Relaxed structures: Lu3Pd4

One point defect at a time was put into Lu3Pd4: Pd vacancy (site 2 of 3); Pd vacancy (site 3 of 3); Lu vacancy. The perfect cell has 28 atoms. Its lattice was held, and the atoms relaxed.

Lu3Pd4 (R-3), relaxed in r2SCAN:
{"group": "R-3", "cell": {"a": 12.867, "c": 5.654}, "sites": [["Lu", "18f", 0.0408, 0.2118, 0.2338], ["Pd", "3a", 0, 0, 0], ["Pd", "3b", 0, 0, 0.5], ["Pd", "18f", 0.0505, 0.2662, 0.7193]]}

Lu3Pd4 (R-3), relaxed in PBEsol:
{"group": "R-3", "cell": {"a": 12.764, "c": 5.609}, "sites": [["Lu", "18f", 0.0416, 0.2126, 0.2325], ["Pd", "3a", 0, 0, 0], ["Pd", "3b", 0, 0, 0.5], ["Pd", "18f", 0.0509, 0.2659, 0.7188]]}

A neutral Pd vacancy (site 2 of 3) in Lu3Pd4 (R-3), 28-atom cell, relaxed in r2SCAN:
{"group": "R-3", "cell": {"a": 12.867, "c": 11.309}, "sites": [["Lu", "18f", 0.0408, 0.8324, 0.132], ["Lu", "18f", 0.0411, 0.8286, 0.6332], ["Pd", "3b", 0, 0, 0.5], ["Pd", "6c", 0, 0, 0.2512], ["Pd", "18f", 0.0502, 0.7841, 0.3897], ["Pd", "18f", 0.0511, 0.7828, 0.8901]]}

A neutral Pd vacancy (site 2 of 3) in Lu3Pd4 (R-3), 28-atom cell, relaxed in PBEsol:
{"group": "R-3", "cell": {"a": 12.764, "c": 11.219}, "sites": [["Lu", "18f", 0.0414, 0.8334, 0.1317], ["Lu", "18f", 0.0418, 0.8283, 0.6335], ["Pd", "3b", 0, 0, 0.5], ["Pd", "6c", 0, 0, 0.2525], ["Pd", "18f", 0.0505, 0.785, 0.3896], ["Pd", "18f", 0.0516, 0.7822, 0.8898]]}

A neutral Pd vacancy (site 3 of 3) in Lu3Pd4 (R-3), 28-atom cell, relaxed in r2SCAN:
27
Lattice="-6.4334 -3.7143 3.7697 0 -7.4287 -3.7697 6.4334 -3.7143 3.7697" pbc="T T T"
Pd -0.001 -7.527 -0.938
Pd 1.943 -9.755 0.28
Pd -3.131 -7.987 0.334
Pd 1.107 -4.444 0.287
Lu 2.508 -6.928 0.529
Lu -0.996 -9.824 0.639
Lu -1.578 -5.527 0.552
Lu 3.934 -11.58 1.32
Lu -5.598 -8.862 1.341
Lu 1.667 -1.884 1.301
Pd 4.379 -8.743 1.566
Pd -1.036 -2.937 1.607
Pd 0.066 -7.463 1.852
Pd 1.068 -11.886 2.188
Pd -4.406 -6.115 2.169
Pd 3.341 -4.26 2.219
Lu -1.561 -12.985 2.44
Lu -3.99 -3.257 2.405
Lu 5.591 -6.126 2.46
Lu 1.652 -9.352 3.186
Lu 0.812 -5.042 3.194
Lu -2.394 -7.782 3.264
Pd -1.068 -10.377 3.481
Pd 3.075 -6.867 3.455
Pd -2.083 -4.958 3.491
Pd 6.42 -3.768 3.753
Pd 0.056 -7.471 4.7

A neutral Pd vacancy (site 3 of 3) in Lu3Pd4 (R-3), 28-atom cell, relaxed in PBEsol:
27
Lattice="-6.3819 -3.6846 3.7397 0 -7.3692 -3.7397 6.3819 -3.6846 3.7397" pbc="T T T"
Pd -0.028 -7.488 -0.929
Pd 1.91 -9.669 0.276
Pd -3.101 -7.921 0.325
Pd 1.097 -4.392 0.287
Lu 2.489 -6.864 0.511
Lu -1.569 -5.479 0.554
Lu -0.997 -9.764 0.654
Lu 3.884 -11.492 1.297
Lu -5.554 -8.795 1.332
Lu 1.676 -1.85 1.283
Pd 4.337 -8.678 1.553
Pd -1.014 -2.894 1.603
Pd 0.071 -7.407 1.836
Pd -4.367 -6.057 2.148
Pd 1.049 -11.795 2.17
Pd 3.319 -4.23 2.193
Lu -1.559 -12.883 2.426
Lu -3.952 -3.221 2.398
Lu 5.552 -6.09 2.455
Lu 1.654 -9.277 3.153
Lu -2.375 -7.731 3.228
Lu 0.802 -4.993 3.161
Pd 3.043 -6.806 3.429
Pd -1.037 -10.295 3.472
Pd -2.056 -4.932 3.452
Pd 6.359 -3.74 3.723
Pd 0.062 -7.414 4.663

A neutral Lu vacancy in Lu3Pd4 (R-3), 28-atom cell, relaxed in r2SCAN:
27
Lattice="-6.4334 -3.7143 3.7697 0 -7.4287 -3.7697 6.4334 -3.7143 3.7697" pbc="T T T"
Pd 0.225 -7.52 -0.961
Pd 1.947 -9.666 0.252
Pd -3.219 -8.033 0.35
Pd 1.255 -4.978 0.308
Lu -1.565 -5.578 0.483
Lu -0.927 -9.733 0.567
Lu 1.602 -2.109 1.222
Lu -5.772 -8.807 1.326
Lu 4.05 -11.41 1.403
Pd 4.153 -8.466 1.534
Pd -1.082 -2.987 1.559
Pd -3.484 -10.632 1.807
Pd 0.239 -7.38 1.781
Pd 1.086 -11.867 2.156
Pd -4.457 -6.186 2.202
Pd 3.395 -4.158 2.273
Lu -1.624 -12.899 2.419
Lu 5.514 -6.034 2.411
Lu -3.916 -3.227 2.516
Lu 1.622 -9.299 3.215
Lu -2.43 -7.957 3.22
Lu 0.852 -5.009 3.193
Pd -1.011 -10.376 3.446
Pd 3.036 -6.801 3.543
Pd -2.04 -5.062 3.455
Pd -6.388 -3.78 3.725
Pd 0.037 -7.367 4.685

A neutral Lu vacancy in Lu3Pd4 (R-3), 28-atom cell, relaxed in PBEsol:
27
Lattice="-6.3819 -3.6846 3.7397 0 -7.3692 -3.7397 6.3819 -3.6846 3.7397" pbc="T T T"
Pd 0.206 -7.482 -0.967
Pd 1.93 -9.547 0.232
Pd 1.304 -5.044 0.296
Pd -3.189 -7.98 0.352
Lu -1.538 -5.529 0.475
Lu -0.922 -9.668 0.583
Lu 1.596 -2.106 1.192
Lu -5.733 -8.728 1.316
Lu 3.99 -11.315 1.383
Pd 4.107 -8.376 1.518
Pd -1.088 -2.933 1.552
Pd 0.278 -7.333 1.757
Pd -3.48 -10.542 1.874
Pd 1.072 -11.77 2.127
Pd -4.415 -6.129 2.173
Pd 3.358 -4.129 2.249
Lu -1.624 -12.793 2.408
Lu 5.464 -5.983 2.393
Lu -3.893 -3.192 2.514
Lu 1.64 -9.228 3.183
Lu -2.396 -7.891 3.189
Lu 0.824 -4.955 3.15
Pd -0.983 -10.286 3.423
Pd -2.032 -5.016 3.425
Pd 2.991 -6.729 3.522
Pd -6.353 -3.752 3.698
Pd 0.054 -7.304 4.643
